Relaxed structures: LaAl3Si

In LaAl3Si, one Al atom in 15 (5-fold site) was replaced by Ga, Ge or In. All runs used one cell of 25 atoms, in which the atoms and the lattice relaxed.

Ga substituting for Al (5-fold site) in LaAl3Si (I4mm), 1 in 15, relaxed in r2SCAN (VASP):
{"group": "I4", "cell": {"a": 9.509, "c": 11.081}, "sites": [["Al", "4b", 0, 0.5, 0.1439], ["Al", "8c", 0.0995, 0.1997, 0.144], ["Al", "8c", 0.1001, 0.6999, 0.2809], ["Al", "8c", 0.1002, 0.2004, 0.6444], ["Ga", "2a", 0, 0, 0.7763], ["La", "2a", 0, 0, 0.3976], ["La", "8c", 0.0992, 0.7008, 0.8989], ["Si", "2a", 0, 0, 0.0089], ["Si", "8c", 0.1002, 0.7003, 0.5101]]}

Ga substituting for Al (5-fold site) in LaAl3Si (I4mm), 1 in 15, relaxed in PBEsol (VASP):
{"group": "I4", "cell": {"a": 9.409, "c": 11.108}, "sites": [["Al", "4b", 0, 0.5, 0.1437], ["Al", "8c", 0.0996, 0.1996, 0.1434], ["Al", "8c", 0.0999, 0.7001, 0.2827], ["Al", "8c", 0.1, 0.2, 0.6448], ["Ga", "2a", 0, 0, 0.7794], ["La", "2a", 0, 0, 0.3986], ["La", "8c", 0.0993, 0.7006, 0.8995], ["Si", "2a", 0, 0, 0.0054], ["Si", "8c", 0.1, 0.7007, 0.5078]]}

Ge substituting for Al (5-fold site) in LaAl3Si (I4mm), 1 in 15, relaxed in r2SCAN (VASP):
{"group": "I4", "cell": {"a": 9.501, "c": 11.126}, "sites": [["Al", "4b", 0, 0.5, 0.1439], ["Al", "8c", 0.1002, 0.6989, 0.2824], ["Al", "8c", 0.1003, 0.201, 0.1461], ["Al", "8c", 0.1028, 0.2055, 0.641], ["Ge", "2a", 0, 0, 0.766], ["La", "2a", 0, 0, 0.3983], ["La", "8c", 0.0984, 0.7026, 0.8987], ["Si", "2a", 0, 0, 0.0174], ["Si", "8c", 0.1, 0.6995, 0.5103]]}

Ge substituting for Al (5-fold site) in LaAl3Si (I4mm), 1 in 15, relaxed in PBEsol (VASP):
{"group": "I4", "cell": {"a": 9.4, "c": 11.142}, "sites": [["Al", "4b", 0, 0.5, 0.1434], ["Al", "8c", 0.0999, 0.2006, 0.1444], ["Al", "8c", 0.1003, 0.6995, 0.2834], ["Al", "8c", 0.1013, 0.2025, 0.6426], ["Ge", "2a", 0, 0, 0.7776], ["La", "2a", 0, 0, 0.3996], ["La", "8c", 0.0988, 0.7016, 0.8993], ["Si", "2a", 0, 0, 0.0097], ["Si", "8c", 0.0996, 0.7008, 0.5077]]}

In substituting for Al (5-fold site) in LaAl3Si (I4mm), 1 in 15, relaxed in r2SCAN (VASP):
{"group": "I4", "cell": {"a": 9.579, "c": 11.142}, "sites": [["Al", "4b", 0, 0.5, 0.145], ["Al", "8c", 0.099, 0.7, 0.2824], ["Al", "8c", 0.1003, 0.2, 0.1463], ["Al", "8c", 0.1053, 0.2115, 0.6381], ["In", "2a", 0, 0, 0.7718], ["La", "2a", 0, 0, 0.3999], ["La", "8c", 0.0996, 0.6979, 0.8993], ["Si", "2a", 0, 0, 0.0177], ["Si", "8c", 0.1019, 0.6976, 0.5099]]}

In substituting for Al (5-fold site) in LaAl3Si (I4mm), 1 in 15, relaxed in PBEsol (VASP):
{"group": "I4", "cell": {"a": 9.472, "c": 11.175}, "sites": [["Al", "4b", 0, 0.5, 0.1447], ["Al", "8c", 0.0999, 0.6997, 0.2839], ["Al", "8c", 0.1001, 0.2006, 0.1461], ["Al", "8c", 0.1042, 0.2093, 0.6379], ["In", "2a", 0, 0, 0.7761], ["La", "2a", 0, 0, 0.4001], ["La", "8c", 0.1, 0.6976, 0.9007], ["Si", "2a", 0, 0, 0.0151], ["Si", "8c", 0.1018, 0.6979, 0.5072]]}
